Relaxed structures: Al4As3Sb

One point defect at a time was put into strained Al4As3Sb: Al vacancy (site 2 of 4); Al vacancy (site 4 of 4). The perfect cell has 32 atoms. Its lattice was held, and the atoms relaxed.

Al4As3Sb (Cm), under +1.2% of biaxial strain in the (10-10) plane (on the ordered crystal's own axes), relaxed in PBEsol (VASP):
{"group": "Cm", "cell": {"a": 7.052, "b": 4.149, "c": 13.776, "beta": 100.17}, "sites": [["Al", "2a", 0.0018, 0, 0.0037], ["Al", "2a", 0.2489, 0.5, 0.2456], ["Al", "2a", 0.2547, 0, 0.762], ["Al", "2a", 0.4968, 0, 0.4867], ["As", "2a", 0.1868, 0.5, 0.0625], ["As", "2a", 0.4337, 0, 0.3041], ["As", "2a", 0.4396, 0.5, 0.8207], ["Sb", "2a", 0.1877, 0, 0.5646]]}

A neutral Al vacancy (site 2 of 4) in Al4As3Sb (Cm), under +1.2% of biaxial strain in the (10-10) plane (on the ordered crystal's own axes), 32-atom cell, spin-polarized, relaxed in PBEsol (VASP):
31
Lattice="0.0216 4.1495 -7.052 0.0216 -4.1495 -7.052 -13.5453 0 -4.66" pbc="T T T"
As -9.436 0 -16.426
Al -6.988 0 -16.427
As -12.662 0 -14.078
As -2.352 0 -14.109
Al -10.17 0 -14.022
As -9.484 -2.146 -12.945
Al -7.062 -2.075 -12.902
As -9.484 2.146 -12.945
Al -7.062 2.075 -12.902
Al -13.432 0 -11.71
Sb -5.85 0 -11.745
Al -3.135 0 -11.74
As -2.364 -2.082 -10.573
Al -10.188 -2.044 -10.556
Al -10.188 2.044 -10.556
As -2.364 2.082 -10.573
As -12.675 -2.08 -10.541
As -12.675 2.08 -10.541
Al -7.072 0 -9.376
As -9.494 0 -9.283
Sb -5.869 -2.069 -8.215
Al -3.164 -2.077 -8.215
Al -13.411 -2.029 -8.156
Al -13.411 2.029 -8.156
Sb -5.869 2.069 -8.215
Al -3.164 2.077 -8.215
As -2.39 0 -7.051
As -12.528 0 -7.018
Al -13.425 0 -4.708
Sb -5.879 0 -4.701
Al -3.173 0 -4.687

A neutral Al vacancy (site 4 of 4) in Al4As3Sb (Cm), under +1.2% of biaxial strain in the (10-10) plane (on the ordered crystal's own axes), 32-atom cell, spin-polarized, relaxed in PBEsol (VASP):
31
Lattice="0.0216 4.1495 -7.052 0.0216 -4.1495 -7.052 -13.5453 0 -4.66" pbc="T T T"
As -9.396 -0.014 -16.425
As -2.432 -0.068 -14.159
As -12.702 0.002 -14.072
Al -10.237 -0.005 -14.071
As -9.406 -2.075 -12.919
As -9.43 2.075 -12.906
Al -6.967 2.075 -12.883
Al -3.11 0.036 -11.767
Sb -5.842 -0.03 -11.715
As -12.665 -2.075 -10.551
As -2.426 -2.075 -10.582
As -12.719 2.075 -10.556
Al -10.19 -2.075 -10.543
Al -10.253 2.075 -10.54
As -2.429 2.075 -10.482
As -9.418 0.014 -9.373
Al -6.959 0.157 -9.271
Al -6.959 3.992 -9.271
Sb -5.85 -2.075 -8.252
Al -3.114 -2.075 -8.172
Al -13.512 2.075 -8.189
Sb -5.413 2.075 -8.2
As -2.453 0.068 -7.107
Al 0.008 -4.139 -7.049
As -12.723 -0.002 -7.02
Al -10.259 0.005 -7.019
Al 0.008 -0.01 -7.049
Al -6.968 2.075 -6.003
Sb -5.864 0.03 -4.663
Al -3.132 -0.036 -4.715
Al 0.009 -2.075 -3.538
